Relaxed structures: Ca2MgWO6

In Ca2MgWO6, every Ca atom was replaced by Zn, Cd, Ba or Pb. Each began in the structure of Ca2MgWO6, and the atoms and the lattice relaxed within its symmetry.

Ca2MgWO6 (P21/c), relaxed in r2SCAN (VASP):
{"group": "P2_1/c", "cell": {"a": 5.414, "b": 5.562, "c": 9.412, "beta": 124.97}, "sites": [["Ca", "4e", 0.2366, 0.5503, 0.248], ["Mg", "2a", 0, 0, 0], ["O", "4e", 0.1706, 0.6965, 0.957], ["O", "4e", 0.2585, 0.216, 0.9519], ["O", "4e", 0.3459, 0.5266, 0.7587], ["W", "2d", 0.5, 0, 0.5]]}

Ca2MgWO6 (P21/c), relaxed in PBEsol (VASP):
{"group": "P2_1/c", "cell": {"a": 5.39, "b": 5.556, "c": 9.38, "beta": 124.91}, "sites": [["Ca", "4e", 0.235, 0.5525, 0.2475], ["Mg", "2a", 0, 0, 0], ["O", "4e", 0.1673, 0.6954, 0.9552], ["O", "4e", 0.257, 0.2152, 0.949], ["O", "4e", 0.3504, 0.5292, 0.7589], ["W", "2d", 0.5, 0, 0.5]]}

Zn2MgWO6 (P21/c), relaxed in PBEsol (VASP):
{"group": "P2_1/c", "cell": {"a": 5.18, "b": 5.213, "c": 9.166, "beta": 123.48}, "sites": [["Mg", "2a", 0, 0, 0], ["O", "4e", 0.1462, 0.5848, 0.7615], ["O", "4e", 0.2351, 0.167, 0.5546], ["O", "4e", 0.4244, 0.686, 0.5776], ["W", "2d", 0.5, 0, 0.5], ["Zn", "4e", 0.232, 0.5324, 0.2426]]}

Cd2MgWO6 (P21/c), relaxed in PBEsol (VASP):
{"group": "P2_1/c", "cell": {"a": 5.358, "b": 5.497, "c": 9.4, "beta": 124.57}, "sites": [["Cd", "4e", 0.2605, 0.5451, 0.2506], ["Mg", "2a", 0, 0, 0], ["O", "4e", 0.1597, 0.539, 0.76], ["O", "4e", 0.2555, 0.1901, 0.5489], ["O", "4e", 0.3731, 0.7084, 0.5571], ["W", "2d", 0.5, 0, 0.5]]}

Ba2MgWO6 (Fm-3m), relaxed in r2SCAN (VASP):
{"group": "Fm-3m", "cell": {"a": 8.114}, "sites": [["Ba", "8c", 0.25, 0.25, 0.25], ["Mg", "4a", 0, 0, 0], ["O", "24e", 0, 0, 0.2612], ["W", "4b", 0, 0, 0.5]]}

Pb2MgWO6 (P21/c), relaxed in r2SCAN (VASP):
{"group": "P2_1/c", "cell": {"a": 5.672, "b": 5.637, "c": 9.751, "beta": 125.42}, "sites": [["Mg", "2a", 0, 0, 0], ["O", "4e", 0.2098, 0.0026, 0.2601], ["O", "4e", 0.2768, 0.73, 0.0273], ["O", "4e", 0.2999, 0.2467, 0.0274], ["Pb", "4e", 0.2561, 0.0063, 0.7505], ["W", "2d", 0.5, 0, 0.5]]}

Pb2MgWO6 (P21/c), relaxed in PBEsol (VASP):
{"group": "P2_1/c", "cell": {"a": 5.65, "b": 5.62, "c": 9.732, "beta": 125.37}, "sites": [["Mg", "2a", 0, 0, 0], ["O", "4e", 0.2058, 0.0058, 0.26], ["O", "4e", 0.2694, 0.7213, 0.0285], ["O", "4e", 0.3104, 0.2381, 0.0291], ["Pb", "4e", 0.2548, 0.0139, 0.7501], ["W", "2d", 0.5, 0, 0.5]]}

Cd2MgWO6 (P21/c), held on the lattice of Ca2MgWO6, relaxed in r2SCAN (VASP):
{"group": "P2_1/c", "cell": {"a": 5.414, "b": 5.562, "c": 9.413, "beta": 124.96}, "sites": [["Cd", "4e", 0.2405, 0.5443, 0.2503], ["Mg", "2a", 0, 0, 0], ["O", "4e", 0.1622, 0.6911, 0.9518], ["O", "4e", 0.2588, 0.2122, 0.9442], ["O", "4e", 0.3587, 0.5372, 0.7592], ["W", "2d", 0.5, 0, 0.5]]}

Cd2MgWO6 (P21/c), held on the lattice of Ca2MgWO6, relaxed in PBEsol (VASP):
{"group": "P2_1/c", "cell": {"a": 5.39, "b": 5.556, "c": 9.38, "beta": 124.91}, "sites": [["Cd", "4e", 0.2401, 0.5459, 0.2505], ["Mg", "2a", 0, 0, 0], ["O", "4e", 0.1598, 0.6898, 0.951], ["O", "4e", 0.2586, 0.2111, 0.9424], ["O", "4e", 0.3609, 0.5393, 0.759], ["W", "2d", 0.5, 0, 0.5]]}
